Relaxed structures: PbGe2Se3

In PbGe2Se3, every Pb atom was replaced by Cr or Pt. Each began in the structure of PbGe2Se3, and the atoms and the lattice relaxed within its symmetry.

PbGe2Se3 (Immm), unstable to distortion according to a learned potential, relaxed in PBEsol (GPAW):
{"group": "Immm", "cell": {"a": 4.036, "b": 5.772, "c": 12.252}, "sites": [["Ge", "4i", 0, 0, 0.3352], ["Pb", "2a", 0, 0, 0], ["Se", "2d", 0, 0.5, 0], ["Se", "4j", 0, 0.5, 0.3174]]}
